Computed properties of PdPtIn3Ga (Pma2)

This crystal was derived from PtIn2 (Fm-3m) by replacing 25% of the In by Ga in an ordered pattern, then making a 2 + 2 superlattice of Pt and Pd (110) planes.

How was it computed?
r2SCAN: meta-GGA DFT (VASP), gave the structure
PBEsol: plane-wave DFT (VASP), relaxed for itself
PET-MAD-S 1.6: machine-learned potential, relaxed for itself

Computing times, on virtual CPUs of a shared Intel Xeon server
Method | k-points | One run
r2SCAN (VASP) | 5×3×3 | 3.8 min on 16 CPUs
PBEsol (VASP) | 5×3×3 | 4.6 min on 4 CPUs
mBEEF (VASP) | 5×3×3 | 6.3 min on 8 CPUs
PET-MAD-S 1.6 | n/a | under 1 s on 1 CPU
One run is the wall time to compute the 24-atom cell from scratch, at fixed geometry with those k-points, plus any analysis of its bands, orbitals and charges, which differs between methods.

In a related crystal, the density of states within 0.4 eV of E_F still moved on a denser k-mesh. The density of states is a broadened average over interpolated bands, and can be 20% or more from the value at the Fermi level itself.

Where are the atoms?
The crystal is orthorhombic, Pma2 (No. 28), with a = 8.865 Å, b = 6.382 Å, c = 8.879 Å. Its sites are In 2c (1/4, 0.253, 0.249), 2c (3/4, 0.245, 0.751), 4d (0.500, 0.249, 0.001), 4d (0.000, 0.748, 0.499); Ga 2c (3/4, 0.246, 0.253), 2c (1/4, 0.254, 0.747); Pd 2c (1/4, 0.001, 0.001), 2b (0, 1/2, 0.249); Pt 2c (1/4, 0.001, 0.499), 2b (0, 1/2, 0.751).

What is known of its stability?
At 0 K, PET-MAD-S 1.6 finds no imaginary vibration in a supercell of 48 atoms.

What does the calculation predict?
Method | Formation energy (eV/atom) | Volume per atom (Å³) | Bulk modulus (GPa) | Density of states within 0.4 eV of E_F (states/eV per atom)
r2SCAN | −0.498 | 20.93 | n/a | 0.36
PBEsol | −0.423 | 20.56 | n/a | 0.38
PET-MAD-S 1.6 | −0.506 | 20.92 | 90 | n/a

It has no band gap in r2SCAN.